Relaxed structures: TiSnO4

In TiSnO4, one Sn atom in 5 was replaced by In, Sb or Ta. All runs used one cell of 30 atoms, in which the atoms and the lattice relaxed.

Sb substituting for Sn in TiSnO4 (I-4m2), 1 in 5, spin-polarized, relaxed in PBE (VASP):
{"group": "I-4", "cell": {"a": 8.727, "c": 10.307}, "sites": [["O", "4e", 0, 0, 0.1985], ["O", "4f", 0, 0.5, 0.556], ["O", "8g", 0.0979, 0.1983, 0.051], ["O", "8g", 0.0991, 0.7017, 0.7088], ["O", "8g", 0.1003, 0.1998, 0.4437], ["O", "8g", 0.1017, 0.6993, 0.2951], ["Sb", "2a", 0, 0, 0], ["Sn", "8g", 0.0988, 0.7005, 0.5015], ["Ti", "2d", 0, 0.5, 0.75], ["Ti", "8g", 0.1026, 0.202, 0.2493]]}

Ta substituting for Sn in TiSnO4 (I-4m2), 1 in 5, spin-polarized, relaxed in PBE (VASP):
{"group": "I-4", "cell": {"a": 8.716, "c": 10.287}, "sites": [["O", "4e", 0, 0, 0.1993], ["O", "4f", 0, 0.5, 0.555], ["O", "8g", 0.0967, 0.1953, 0.0494], ["O", "8g", 0.0981, 0.7015, 0.7081], ["O", "8g", 0.1009, 0.2009, 0.4437], ["O", "8g", 0.1027, 0.7002, 0.2944], ["Sn", "8g", 0.0998, 0.7, 0.5002], ["Ta", "2a", 0, 0, 0], ["Ti", "2d", 0, 0.5, 0.75], ["Ti", "8g", 0.1022, 0.2005, 0.2501]]}
